K2LiScBr6 (P4/mcc)

This crystal was built from K2LiScBr6 (I4/m) by rearranging the Li and Sc atoms into a pattern of space group P4/mcc.

Structure relaxed by r2SCAN in the program VASP. Also run on that structure: the hybrid HSE06 (Quantum ESPRESSO) and mTASK (VASP). Relaxed separately: PBEsol (VASP).

Computing times, on virtual CPUs of a shared Intel Xeon server
Method | k-points | One run
r2SCAN (VASP) | 3×3×2 | not given
PBEsol (VASP) | 3×3×2 | not given
mTASK (VASP) | 3×3×2 | not given
M06 (VASP) | 2×2×1 | not given
HSE06 (Quantum ESPRESSO) | 2×2×1 | 4.4 min on 16 CPUs
One run is the wall time to compute the 20-atom cell from scratch, at fixed geometry with those k-points, plus any analysis of its bands, orbitals and charges, which differs between methods.

A machine-learned potential finds that this structure, once disturbed, distorts and gains at least 16 meV per atom. The formation energy's elemental references include the Br2 molecule. Optical values are for the mean permittivity over polarisations, from direct transitions, broadened by 0.1 eV or more, and lack excitons, local fields and phonons. They have a k-mesh of their own (4×4×4), which can leave them a few per cent off. For HSE06 they come from the transitions of r2SCAN, all moved by the difference between the direct gaps, which can jump by a few tenths of an eV where that gap changes its k-point or its bands. The onset of absorption is not the band gap. In tests on known crystals, it was typically 23% too low in PBEsol and 8% too low in r2SCAN, but 9% too high with the hybrid HSE06. In tests on transparent crystals, the index at 589 nm was typically 11% too high in PBEsol and 6% too high in r2SCAN, and 3 or 4% off with the hybrid HSE06. In tests on known crystals, the index and extinction at 193 nm were typically 0.1 off, and at times 0.6. A method whose gap is too narrow can find absorption in a crystal that is really transparent at that wavelength. mTASK is a more strongly nonlocal form of the meta-GGA TASK, made for the gaps of low-dimensional materials. In r2SCAN another ordering, of space group I4/m, lies 32 meV/atom lower.

Tetragonal, P4/mcc (No. 124), with a = 7.408 Å, c = 10.885 Å
Li 2b (0, 0, 0)
Sc 2d (1/2, 1/2, 0)
K 4f (0, 1/2, 1/4)
Br 2a (0, 0, 1/4), 2c (1/2, 1/2, 1/4), 8m (0.317, 0.199, 0)

K has 8 Br at 3.38 to 3.70 Å; Li has 6 Br at 2.72 to 2.77 Å; Sc has 6 Br at 2.61 to 2.72 Å.

Property | r2SCAN | HSE06 | PBEsol | mTASK
Band gap (eV) | 2.94 | 3.78 | 2.60 | 3.79
Formation energy (eV/atom) | −2.025 | n/a | −1.815 | n/a
Volume per atom (Å³) | 29.86 | n/a | 28.94 | n/a
Onset of strong absorption (10 per μm), in eV | 3.26 | 4.04 | 2.90 | n/a
Reflectance at 589 nm (%) | 11.0 | 9.3 | 14.0 | n/a
Refractive index at 589 nm | 1.99 | 1.88 | 2.20 | n/a
Extinction coefficient at 193 nm | 0.54 | 0.36 | 0.76 | n/a

In r2SCAN the gap is nearly direct in this ordered cell; the valence edge is mainly Br p; the conduction edge is mainly Sc d. Local-orbital LDA in the program SIESTA disagrees on the volume per atom, giving 26.51 Å³.